Relaxed structures: Mo6Co7

In Mo6Co7, every Co atom was replaced by Al or Ru. Each began in the structure of Mo6Co7, and the atoms and the lattice relaxed within its symmetry.

Mo6Co7 (R-3m), spin-polarized, relaxed in r2SCAN:
{"group": "R-3m", "cell": {"a": 4.755, "c": 25.565}, "sites": [["Co", "3a", 0, 0, 0], ["Co", "18h", 0.003, 0.5015, 0.409], ["Mo", "6c", 0, 0, 0.1664], ["Mo", "6c", 0, 0, 0.348], ["Mo", "6c", 0, 0, 0.4529]]}

Mo6Co7 (R-3m), spin-polarized, relaxed in r2SCAN+rVV10:
{"group": "R-3m", "cell": {"a": 4.741, "c": 25.492}, "sites": [["Co", "3a", 0, 0, 0], ["Co", "18h", 0.0029, 0.5015, 0.409], ["Mo", "6c", 0, 0, 0.1665], ["Mo", "6c", 0, 0, 0.348], ["Mo", "6c", 0, 0, 0.4528]]}

Mo6Co7 (R-3m), spin-polarized, relaxed in HSE06:
{"group": "R-3m", "cell": {"a": 4.82, "c": 25.442}, "sites": [["Co", "3a", 0, 0, 0], ["Co", "18h", 0.0003, 0.5001, 0.4098], ["Mo", "6c", 0, 0, 0.1664], ["Mo", "6c", 0, 0, 0.3483], ["Mo", "6c", 0, 0, 0.4522]]}

Mo6Al7 (R-3m), relaxed in r2SCAN:
{"group": "R-3m", "cell": {"a": 5.025, "c": 26.413}, "sites": [["Al", "3a", 0, 0, 0], ["Al", "18h", 0.0045, 0.5022, 0.4127], ["Mo", "6c", 0, 0, 0.1665], ["Mo", "6c", 0, 0, 0.3532], ["Mo", "6c", 0, 0, 0.4529]]}

Mo6Al7 (R-3m), relaxed in r2SCAN+rVV10:
{"group": "R-3m", "cell": {"a": 5.015, "c": 26.37}, "sites": [["Al", "3a", 0, 0, 0], ["Al", "18h", 0.0045, 0.5022, 0.4127], ["Mo", "6c", 0, 0, 0.1665], ["Mo", "6c", 0, 0, 0.3532], ["Mo", "6c", 0, 0, 0.4529]]}

Mo6Al7 (R-3m), relaxed in HSE06:
{"group": "R-3m", "cell": {"a": 5.007, "c": 26.346}, "sites": [["Al", "3a", 0, 0, 0], ["Al", "18h", 0.0047, 0.5023, 0.4129], ["Mo", "6c", 0, 0, 0.1665], ["Mo", "6c", 0, 0, 0.3539], ["Mo", "6c", 0, 0, 0.4521]]}

Mo6Ru7 (R-3m), relaxed in PBEsol:
{"group": "R-3m", "cell": {"a": 5.013, "c": 26.228}, "sites": [["Mo", "6c", 0, 0, 0.1636], ["Mo", "6c", 0, 0, 0.3515], ["Mo", "6c", 0, 0, 0.4536], ["Ru", "3a", 0, 0, 0], ["Ru", "18h", 0.0079, 0.5039, 0.4115]]}

Mo6Ru7 (R-3m), relaxed in r2SCAN+rVV10:
{"group": "R-3m", "cell": {"a": 5.027, "c": 26.287}, "sites": [["Mo", "6c", 0, 0, 0.1633], ["Mo", "6c", 0, 0, 0.3518], ["Mo", "6c", 0, 0, 0.4536], ["Ru", "3a", 0, 0, 0], ["Ru", "18h", 0.0086, 0.5043, 0.4115]]}

Mo6Ru7 (R-3m), relaxed in HSE06:
{"group": "R-3m", "cell": {"a": 5.018, "c": 26.103}, "sites": [["Mo", "6c", 0, 0, 0.1618], ["Mo", "6c", 0, 0, 0.3535], ["Mo", "6c", 0, 0, 0.4535], ["Ru", "3a", 0, 0, 0], ["Ru", "18h", 0.0119, 0.5059, 0.4116]]}

Mo6Ru7 (R-3m), held on the lattice of Mo6Co7, relaxed in r2SCAN:
{"group": "R-3m", "cell": {"a": 4.755, "c": 25.567}, "sites": [["Mo", "6c", 0, 0, 0.1644], ["Mo", "6c", 0, 0, 0.351], ["Mo", "6c", 0, 0, 0.4543], ["Ru", "3a", 0, 0, 0], ["Ru", "18h", 0.0061, 0.503, 0.4113]]}

Mo6Ru7 (R-3m), held on the lattice of Mo6Co7, relaxed in PBEsol:
{"group": "R-3m", "cell": {"a": 4.691, "c": 25.136}, "sites": [["Mo", "6c", 0, 0, 0.1647], ["Mo", "6c", 0, 0, 0.3509], ["Mo", "6c", 0, 0, 0.4543], ["Ru", "3a", 0, 0, 0], ["Ru", "18h", 0.0057, 0.5029, 0.4114]]}

Mo6Ru7 (R-3m), held on the lattice of Mo6Co7, relaxed in r2SCAN+rVV10:
{"group": "R-3m", "cell": {"a": 4.741, "c": 25.491}, "sites": [["Mo", "6c", 0, 0, 0.1644], ["Mo", "6c", 0, 0, 0.351], ["Mo", "6c", 0, 0, 0.4543], ["Ru", "3a", 0, 0, 0], ["Ru", "18h", 0.006, 0.503, 0.4113]]}

Mo6Ru7 (R-3m), held on the lattice of Mo6Co7, relaxed in HSE06:
{"group": "R-3m", "cell": {"a": 4.82, "c": 25.448}, "sites": [["Mo", "6c", 0, 0, 0.1636], ["Mo", "6c", 0, 0, 0.3515], ["Mo", "6c", 0, 0, 0.4539], ["Ru", "3a", 0, 0, 0], ["Ru", "18h", 0.0081, 0.5041, 0.4114]]}
